Relaxed structures: LiAg

Biaxial strain was applied to LiAg in the (110) plane. Positive strain is tensile. The atoms and the rest of the lattice relaxed, so that the only stress is the imposed one.

LiAg (Pm-3m), relaxed in LDA (VASP):
{"group": "Pm-3m", "cell": {"a": 3.046}, "sites": [["Ag", "1a", 0, 0, 0], ["Li", "1b", 0.5, 0.5, 0.5]]}

LiAg (Pm-3m), -1% biaxial strain in the (110) plane, relaxed in PBEsol (our DFT code):
{"group": "Cmmm", "cell": {"a": 4.348, "b": 4.432, "c": 3.074}, "sites": [["Ag", "2a", 0, 0, 0], ["Li", "2c", 0, 0.5, 0.5]]}

LiAg (Pm-3m), -1% biaxial strain in the (110) plane, relaxed in LDA (VASP):
{"group": "Cmmm", "cell": {"a": 4.264, "b": 4.345, "c": 3.015}, "sites": [["Ag", "2a", 0, 0, 0], ["Li", "2c", 0, 0.5, 0.5]]}

LiAg (Pm-3m), -1% biaxial strain in the (110) plane, relaxed in r2SCAN (our DFT code):
{"group": "Cmmm", "cell": {"a": 4.397, "b": 4.487, "c": 3.109}, "sites": [["Ag", "2a", 0, 0, 0], ["Li", "2c", 0, 0.5, 0.5]]}

LiAg (Pm-3m), +1% biaxial strain in the (110) plane, relaxed in PBEsol (our DFT code):
{"group": "Cmmm", "cell": {"a": 4.347, "b": 4.436, "c": 3.136}, "sites": [["Ag", "2a", 0, 0, 0], ["Li", "2c", 0, 0.5, 0.5]]}

LiAg (Pm-3m), +1% biaxial strain in the (110) plane, relaxed in LDA (VASP):
{"group": "Cmmm", "cell": {"a": 4.264, "b": 4.35, "c": 3.076}, "sites": [["Ag", "2a", 0, 0, 0], ["Li", "2c", 0, 0.5, 0.5]]}

LiAg (Pm-3m), +1% biaxial strain in the (110) plane, relaxed in r2SCAN (our DFT code):
{"group": "Cmmm", "cell": {"a": 4.394, "b": 4.486, "c": 3.172}, "sites": [["Ag", "2a", 0, 0, 0], ["Li", "2c", 0, 0.5, 0.5]]}

LiAg (Pm-3m), +2% biaxial strain in the (110) plane, relaxed in PBEsol (our DFT code):
{"group": "Cmmm", "cell": {"a": 4.307, "b": 4.479, "c": 3.167}, "sites": [["Ag", "2a", 0, 0, 0], ["Li", "2c", 0, 0.5, 0.5]]}

LiAg (Pm-3m), +2% biaxial strain in the (110) plane, relaxed in LDA (VASP):
{"group": "Cmmm", "cell": {"a": 4.223, "b": 4.393, "c": 3.106}, "sites": [["Ag", "2a", 0, 0, 0], ["Li", "2c", 0, 0.5, 0.5]]}

LiAg (Pm-3m), +2% biaxial strain in the (110) plane, relaxed in r2SCAN (our DFT code):
{"group": "Cmmm", "cell": {"a": 4.354, "b": 4.531, "c": 3.204}, "sites": [["Ag", "2a", 0, 0, 0], ["Li", "2c", 0, 0.5, 0.5]]}

LiAg (Pm-3m), +2% biaxial strain in the (110) plane, other dimensions held, relaxed in PBEsol (our DFT code):
{"group": "Cmmm", "cell": {"a": 4.392, "b": 4.479, "c": 3.167}, "sites": [["Ag", "2a", 0, 0, 0], ["Li", "2c", 0, 0.5, 0.5]]}

LiAg (Pm-3m), +2% biaxial strain in the (110) plane, other dimensions held, relaxed in LDA (VASP):
{"group": "Cmmm", "cell": {"a": 4.307, "b": 4.393, "c": 3.106}, "sites": [["Ag", "2a", 0, 0, 0], ["Li", "2c", 0, 0.5, 0.5]]}

LiAg (Pm-3m), +2% biaxial strain in the (110) plane, other dimensions held, relaxed in r2SCAN (our DFT code):
{"group": "Cmmm", "cell": {"a": 4.442, "b": 4.531, "c": 3.204}, "sites": [["Ag", "2a", 0, 0, 0], ["Li", "2c", 0, 0.5, 0.5]]}
